Computed properties of BaScAuSe3 (P21/m)

The starting structure is a calculated one from the Alexandria database (agm005025440).

Method
We optimised the atoms and lattice with plane-wave HSE06 in our DFT code, keeping the symmetry. We then ran r2SCAN+SOC (our DFT code) on the result. For comparison we relaxed it with r2SCAN (our DFT code).

Computing times, on virtual CPUs of a shared AMD EPYC server
Method | k-points | One run
HSE06 (our DFT code) | 3×6×3 | 76 s on 4 CPUs
HSE06 (VASP) | 2×4×2 | not given
r2SCAN (our DFT code) | 3×6×3 | 89 s on 1 CPU
r2SCAN+SOC (our DFT code) | 3×6×3 | 2 min on 2 CPUs
TASK (VASP) | 3×6×3 | not given
HISS (our DFT code) | 2×3×2 | 2.2 min on 1 CPU
One run is the wall time to compute the 12-atom cell from scratch, at fixed geometry with those k-points, plus any analysis of its bands, orbitals and charges, which differs between methods. Semilocal runs correct the energies, forces and stresses of HSE06 (VASP) for a coarse k-mesh, and a single run's time leaves them out.

Structure
data_BaScAuSe3
_symmetry_space_group_name_H-M 'P21/m'
_symmetry_Int_Tables_number 11
_cell_length_a 8.297
_cell_length_b 4.116
_cell_length_c 9.474
_cell_angle_alpha 90
_cell_angle_beta 106.96
_cell_angle_gamma 90
loop_
_atom_site_label
_atom_site_fract_x
_atom_site_fract_y
_atom_site_fract_z
Sc1 0.3216 0.25 0.8428
Se1 0.8925 0.25 0.1282
Se2 0.4513 0.25 0.1414
Se3 0.275 0.25 0.5455
Ba1 0.215 0.75 0.2588
Au1 0.0971 0.75 0.5957

Stability
At 0 K, PBEsol in our DFT code finds a vibration that is very soft or unstable.

Properties
Property | HSE06 | r2SCAN | r2SCAN+SOC
Band gap (eV) | 1.00 | 0.39 | 0.49
Formation energy (eV/atom) | −1.592 | −1.619 | n/a
Volume per atom (Å³) | 25.79 | 25.85 | n/a
Harmonic-mean electron mass (m_e) | n/a | 0.291 | n/a
Harmonic-mean hole mass (m_e) | n/a | 0.39 | n/a

In HSE06 the gap is indirect; the valence edge is mainly Se p and Au d. TASK in the program VASP disagrees on the harmonic-mean electron mass, giving 0.650 m_e. The hybrid HISS in our DFT code disagrees on the band gap, giving 1.27 eV.